Monoclinic La4AsPI4 from first principles

This crystal was derived from La2PBr2 (P-3m1) by replacing 50% of the P by As in an ordered pattern, then replacing Br by I.

How was it computed?
Our DFT code relaxed the cell in r2SCAN+D3(BJ), with our DFT code's soft PAW datasets, plane waves to 500 eV, Gaussian smearing of 0.1 eV. A copy was also relaxed with the hybrid HSE06+D3(BJ) (our DFT code), rVV10 (our DFT code) and vdW-DF3-opt1 (Quantum ESPRESSO).

Computing times, on virtual CPUs of a shared AMD EPYC server
Method | k-points | One run
r2SCAN+D3(BJ) (our DFT code) | 7×7×7 | 2.7 min on 2 CPUs
rVV10 (our DFT code) | 7×7×7 | 81 s on 2 CPUs
vdW-DF3-opt1 (Quantum ESPRESSO) | 7×7×7 | not given
r2SCAN+D3(BJ)-ATM (our DFT code) | 7×7×7 | 94 s on 2 CPUs
HSE06+D3(BJ) (our DFT code) | 7×7×7 | 74 s on 16 CPUs
One run is the wall time to compute the 10-atom cell from scratch, at fixed geometry with those k-points, plus any analysis of its bands, orbitals and charges, which differs between methods.

The formation energy's elemental references include the I2 molecule and orthorhombic P. HSE06+D3(BJ) (our DFT code): In tests on layered crystals, this functional made a layer's own lattice about 1% too small, and put the layers about 3% too close. HSE06+D3(BJ) tends to make a metal's bands too wide and its moments too large, so a GGA is often nearer to measurement. vdW-DF3-opt1 is a nonlocal van der Waals functional of the third generation, whose exchange and kernel were fitted together to molecular dimers. The density of states is a broadened average over interpolated bands, and can be 20% or more from the value at the Fermi level itself.

What does the calculation predict?
Method | Formation energy (eV/atom) | Volume per atom (Å³) | Density of states at E_F (states/eV per atom) | Highest phonon at Γ (cm⁻¹)
r2SCAN+D3(BJ) | −1.979 | 35.95 | 0.36 | 259
HSE06+D3(BJ) | −2.003 | 33.75 | 0.27 | n/a
rVV10 | −1.787 | 36.32 | 0.39 | 247
vdW-DF3-opt1 | −1.809 | 35.01 | 0.35 | n/a

It has no band gap in r2SCAN+D3(BJ), and the states at the Fermi level are mainly La d. It has none in HSE06+D3(BJ) either.

What is known of its stability?
At 0 K, r2SCAN+D3(BJ) finds no imaginary vibration at the zone centre.

Where are the atoms?
{"space_group": "C2/m (No. 12)", "abc_angstrom": [23.14, 4.357, 7.541], "angles": [90, 109, 90], "sites": [["As", "2a", 0, 0, 0], ["P", "2d", 0, 0.5, 0.5], ["I", "4i", 0.3298, 0, 0.6629], ["I", "4i", 0.8276, 0, 0.1616], ["La", "4i", 0.0741, 0, 0.4124], ["La", "4i", 0.4247, 0, 0.0963]]}